Relaxed structures: TiPt2Cu

Films of TiPt2Cu with (110) faces were cut to different thicknesses. Each has the bulk's composition, and bare surfaces. The in-plane lattice was held at the bulk's, and all atoms relaxed.

TiPt2Cu (P4/mmm), relaxed in r2SCAN+SOC:
{"group": "P4/mmm", "cell": {"a": 3.24, "c": 5.505}, "sites": [["Cu", "1b", 0, 0, 0.5], ["Pt", "2h", 0.5, 0.5, 0.2548], ["Ti", "1a", 0, 0, 0]]}

The (110) surface of TiPt2Cu (P4/mmm), 4.6 Å film, relaxed in r2SCAN:
8
Lattice="5.5106 0 0 0 4.5845 0 0 0 15.279" pbc="T T F"
Cu 2.755 2.292 6.403
Ti 0 2.292 6.531
Pt 1.389 0 6.626
Pt 4.121 0 6.626
Ti 0 0 8.748
Pt 1.389 2.292 8.653
Pt 4.121 2.292 8.653
Cu 2.755 0 8.876

The (110) surface of TiPt2Cu (P4/mmm), 4.6 Å film, relaxed in PBEsol:
8
Lattice="5.4821 0 0 0 4.5577 0 0 0 15.279" pbc="T T F"
Cu 2.741 2.279 6.394
Ti 0 2.279 6.52
Pt 1.383 0 6.644
Pt 4.099 0 6.644
Pt 1.383 2.279 8.635
Pt 4.099 2.279 8.635
Ti 0 0 8.759
Cu 2.741 0 8.885

The (110) surface of TiPt2Cu (P4/mmm), 4.6 Å film, relaxed in r2SCAN+SOC:
8
Lattice="5.5052 0 0 0 4.5825 0 0 0 15.279" pbc="T T F"
Cu 2.753 2.291 6.408
Ti 0 2.291 6.534
Pt 1.39 0 6.623
Pt 4.116 0 6.623
Ti 0 0 8.745
Pt 1.39 2.291 8.656
Pt 4.116 2.291 8.656
Cu 2.753 0 8.871

The (110) surface of TiPt2Cu (P4/mmm), 6.8 Å film, relaxed in r2SCAN:
12
Lattice="5.5106 0 0 0 4.5845 0 0 0 17.558" pbc="T T F"
Ti 0 2.292 6.516
Cu 2.755 2.292 6.456
Pt 1.399 0 6.608
Pt 4.112 0 6.608
Ti 0 0 8.779
Cu 2.755 0 8.779
Pt 1.388 2.292 8.779
Pt 4.123 2.292 8.779
Pt 1.399 0 10.95
Pt 4.112 0 10.95
Ti 0 2.292 11.042
Cu 2.755 2.292 11.102

The (110) surface of TiPt2Cu (P4/mmm), 6.8 Å film, relaxed in PBEsol:
12
Lattice="5.4821 0 0 0 4.5577 0 0 0 17.558" pbc="T T F"
Ti 0 2.279 6.518
Cu 2.741 2.279 6.467
Pt 1.391 0 6.621
Pt 4.091 0 6.621
Ti 0 0 8.779
Cu 2.741 0 8.779
Pt 1.38 2.279 8.779
Pt 4.102 2.279 8.779
Pt 1.391 0 10.937
Pt 4.091 0 10.937
Ti 0 2.279 11.04
Cu 2.741 2.279 11.091

The (110) surface of TiPt2Cu (P4/mmm), 6.8 Å film, relaxed in r2SCAN+SOC:
12
Lattice="5.5052 0 0 0 4.5825 0 0 0 17.558" pbc="T T F"
Ti 0 2.291 6.518
Cu 2.753 2.291 6.459
Pt 1.399 0 6.607
Pt 4.106 0 6.607
Ti 0 0 8.779
Cu 2.753 0 8.779
Pt 1.388 2.291 8.779
Pt 4.117 2.291 8.779
Pt 1.399 0 10.951
Pt 4.106 0 10.951
Ti 0 2.291 11.04
Cu 2.753 2.291 11.099

The (110) surface of TiPt2Cu (P4/mmm), 9.1 Å film, relaxed in r2SCAN:
16
Lattice="5.5106 0 0 0 4.5845 0 0 0 19.837" pbc="T T F"
Cu 2.755 2.292 6.367
Ti 0 2.292 6.467
Pt 1.41 0 6.654
Pt 4.1 0 6.654
Pt 1.391 2.292 8.689
Pt 4.12 2.292 8.689
Ti 0 0 8.787
Cu 2.755 0 8.909
Cu 2.755 2.292 10.928
Pt 1.391 0 11.148
Pt 4.12 0 11.148
Ti 0 2.292 11.05
Pt 1.41 2.292 13.183
Pt 4.1 2.292 13.183
Ti 0 0 13.37
Cu 2.755 0 13.47

The (110) surface of TiPt2Cu (P4/mmm), 9.1 Å film, relaxed in PBEsol:
16
Lattice="5.4821 0 0 0 4.5577 0 0 0 19.837" pbc="T T F"
Cu 2.741 2.279 6.378
Ti 0 2.279 6.471
Pt 1.403 0 6.679
Pt 4.079 0 6.679
Pt 1.383 2.279 8.684
Pt 4.099 2.279 8.684
Ti 0 0 8.804
Cu 2.741 0 8.927
Cu 2.741 2.279 10.91
Ti 0 2.279 11.033
Pt 1.383 0 11.153
Pt 4.099 0 11.153
Pt 1.403 2.279 13.158
Pt 4.079 2.279 13.158
Ti 0 0 13.366
Cu 2.741 0 13.459

The (110) surface of TiPt2Cu (P4/mmm), 9.1 Å film, relaxed in r2SCAN+SOC:
16
Lattice="5.5052 0 0 0 4.5825 0 0 0 19.837" pbc="T T F"
Cu 2.753 2.291 6.368
Ti 0 2.291 6.467
Pt 1.41 0 6.656
Pt 4.095 0 6.656
Pt 1.391 2.291 8.687
Pt 4.115 2.291 8.687
Ti 0 0 8.79
Cu 2.753 0 8.91
Cu 2.753 2.291 10.927
Ti 0 2.291 11.047
Pt 1.391 0 11.15
Pt 4.115 0 11.15
Pt 1.41 2.291 13.181
Pt 4.095 2.291 13.181
Ti 0 0 13.369
Cu 2.753 0 13.469

The (110) surface of TiPt2Cu (P4/mmm), 11.4 Å film, relaxed in r2SCAN:
20
Lattice="5.5106 0 0 0 4.5845 0 0 0 22.116" pbc="T T F"
Cu 2.755 2.292 6.41
Ti 0 2.292 6.488
Pt 1.403 0 6.616
Pt 4.107 0 6.616
Ti 0 0 8.749
Pt 1.393 2.292 8.736
Pt 4.118 2.292 8.736
Cu 2.755 0 8.831
Pt 1.396 0 11.058
Pt 4.114 0 11.058
Ti 0 2.292 11.058
Cu 2.755 2.292 11.058
Cu 2.755 0 13.285
Ti 0 0 13.367
Pt 1.393 2.292 13.38
Pt 4.118 2.292 13.38
Pt 1.403 0 15.5
Pt 4.107 0 15.5
Ti 0 2.292 15.628
Cu 2.755 2.292 15.706

The (110) surface of TiPt2Cu (P4/mmm), 11.4 Å film, relaxed in PBEsol:
20
Lattice="5.4821 0 0 0 4.5577 0 0 0 22.116" pbc="T T F"
Cu 2.741 2.279 6.432
Ti 0 2.279 6.504
Pt 1.396 0 6.645
Pt 4.086 0 6.645
Pt 1.386 2.279 8.745
Pt 4.096 2.279 8.745
Ti 0 0 8.766
Cu 2.741 0 8.847
Pt 1.388 0 11.058
Pt 4.094 0 11.058
Ti 0 2.279 11.058
Cu 2.741 2.279 11.058
Cu 2.741 0 13.269
Ti 0 0 13.35
Pt 1.386 2.279 13.371
Pt 4.096 2.279 13.371
Pt 1.396 0 15.471
Pt 4.086 0 15.471
Ti 0 2.279 15.612
Cu 2.741 2.279 15.684

The (110) surface of TiPt2Cu (P4/mmm), 11.4 Å film, relaxed in r2SCAN+SOC:
20
Lattice="5.5052 0 0 0 4.5825 0 0 0 22.116" pbc="T T F"
Cu 2.753 2.291 6.41
Ti 0 2.291 6.489
Pt 1.404 0 6.618
Pt 4.102 0 6.618
Pt 1.393 2.291 8.736
Pt 4.112 2.291 8.736
Ti 0 0 8.75
Cu 2.753 0 8.832
Pt 1.396 0 11.058
Pt 4.109 0 11.058
Ti 0 2.291 11.058
Cu 2.753 2.291 11.058
Cu 2.753 0 13.284
Ti 0 0 13.366
Pt 1.393 2.291 13.38
Pt 4.112 2.291 13.38
Pt 1.404 0 15.498
Pt 4.102 0 15.498
Ti 0 2.291 15.627
Cu 2.753 2.291 15.706
